Crystal record: CaPbCdO2I2 (Cm)

CaPbCdO2I2 was modelled from CaPbCdO2Cl2 (Cm) by replacing Cl by I.

r2SCAN: meta-GGA DFT (our DFT code), gave the structure
HSE06: hybrid DFT (our DFT code), at the r2SCAN geometry
PBEsol: plane-wave DFT (our DFT code), relaxed for itself
MACE-MPA-0+D3(BJ): machine-learned potential, relaxed for itself

Computing times, on virtual CPUs of a shared AMD EPYC server
Method | k-points | One run
r2SCAN (our DFT code) | 7×7×7 | 3.3 min on 1 CPU
PBEsol (our DFT code) | 7×7×7 | 2 min on 1 CPU
MS-B86bl (VASP) | 7×7×7 | not given
DD-RSH-CAM (VASP) | 4×4×4 | not given
HSE06 (our DFT code) | 4×4×4 | 85 s on 2 CPUs
MACE-MPA-0+D3(BJ) | n/a | under 1 s on 1 CPU
One run is the wall time to compute the 7-atom cell from scratch, at fixed geometry with those k-points, plus any analysis of its bands, orbitals and charges, which differs between methods. One run of DD-RSH-CAM (VASP) leaves out the run for its permittivity. Semilocal runs correct the energies, forces and stresses of HSE06 (our DFT code) for a coarse k-mesh, and a single run's time leaves them out.

Spin-orbit coupling is left out of the properties listed below, though the crystal holds I and Pb. The formation energy's elemental references include the I2 molecule. The HSE06 k-mesh is coarse, which can put its gap about 0.05 eV off.

Monoclinic, Cm (No. 8), with a = 12.418 Å, b = 4.039 Å, c = 8.259 Å, β = 122.2°
O 2a (0.9918, 0, 0.305), 2a (0.6102, 0, 0.173)
I 2a (0.3829, 0, 0.593), 2a (0.2392, 0, 0.924)
Ca 2a (0.0099, 0, 0.048)
Cd 2a (0.8034, 0, 0.247)
Pb 2a (0.6047, 0, 0.448)

Ca has 3 O at 2.25 to 2.31 Å; Cd has 4 I at 3.09 to 3.19 and 2 O at 2.13 to 2.14 Å; Pb has 3 O at 2.31 to 2.38 Å.

At 0 K, r2SCAN finds no imaginary vibration at the zone centre.

Band gap (eV): r2SCAN gives 3.17, HSE06 gives 3.73, PBEsol gives 2.58
Formation energy (eV/atom): r2SCAN gives −1.652, PBEsol gives −1.517, MACE-MPA-0+D3(BJ) gives −1.673
Volume per atom (Å³): r2SCAN gives 25.04, PBEsol gives 23.97, MACE-MPA-0+D3(BJ) gives 24.54
Mean static permittivity: r2SCAN gives 15.4, PBEsol gives 16.3
Bulk modulus (GPa): PBEsol gives 33, MACE-MPA-0+D3(BJ) gives 34
Harmonic-mean electron mass (m_e): r2SCAN gives 0.672, PBEsol gives 0.568
Harmonic-mean hole mass (m_e): PBEsol gives 0.97

In r2SCAN the gap is indirect; the valence edge is mainly O p and I p.